Crystal record: SrHfCu10 (P6/mmm)

The starting structure is that of SmCu5 (P6/mmm), with Sm replaced by equal parts of Sr and Hf in one ordered arrangement.

Structure relaxed by PBEsol in the program Quantum ESPRESSO. Relaxed separately: the machine-learned potential SevenNet-l3i5.

Computing times, on virtual CPUs of a shared Intel Xeon server
Method | k-points | One run
PBEsol (Quantum ESPRESSO) | 6×6×3 | 2.6 min on 8 CPUs
PBEsol0 (VASP) | 4×4×2 | not given
SevenNet-l3i5 | n/a | under 1 s on 1 CPU
One run is the wall time to compute the 12-atom cell from scratch, at fixed geometry with those k-points, plus any analysis of its bands, orbitals and charges, which differs between methods.

Hexagonal, P6/mmm (No. 191), with a = 4.933 Å, c = 8.056 Å
Cu 2c (1/3, 2/3, 0), 6i (0, 1/2, 0.245), 2d (1/3, 2/3, 1/2)
Sr 1b (0, 0, 1/2)
Hf 1a (0, 0, 0)

Property | Method and value
Formation energy (eV/atom) | PBEsol gives −0.007, SevenNet-l3i5 gives −0.028
Volume per atom (Å³) | PBEsol gives 14.15, SevenNet-l3i5 gives 14.83
Bulk modulus (GPa) | SevenNet-l3i5 gives 110
Shear modulus (GPa) | SevenNet-l3i5 gives 36
Debye temperature from elasticity (K) | SevenNet-l3i5 gives 282
Highest TO phonon at Γ (cm⁻¹) | SevenNet-l3i5 gives 298

It has no band gap in PBEsol. Local-orbital LDA in the program SIESTA disagrees on the shear modulus, giving 57 GPa.

At 0 K, PBEsol in the program VASP finds no imaginary vibration at the zone centre, though local-orbital LDA in the program SIESTA finds a vibration that is very soft or unstable.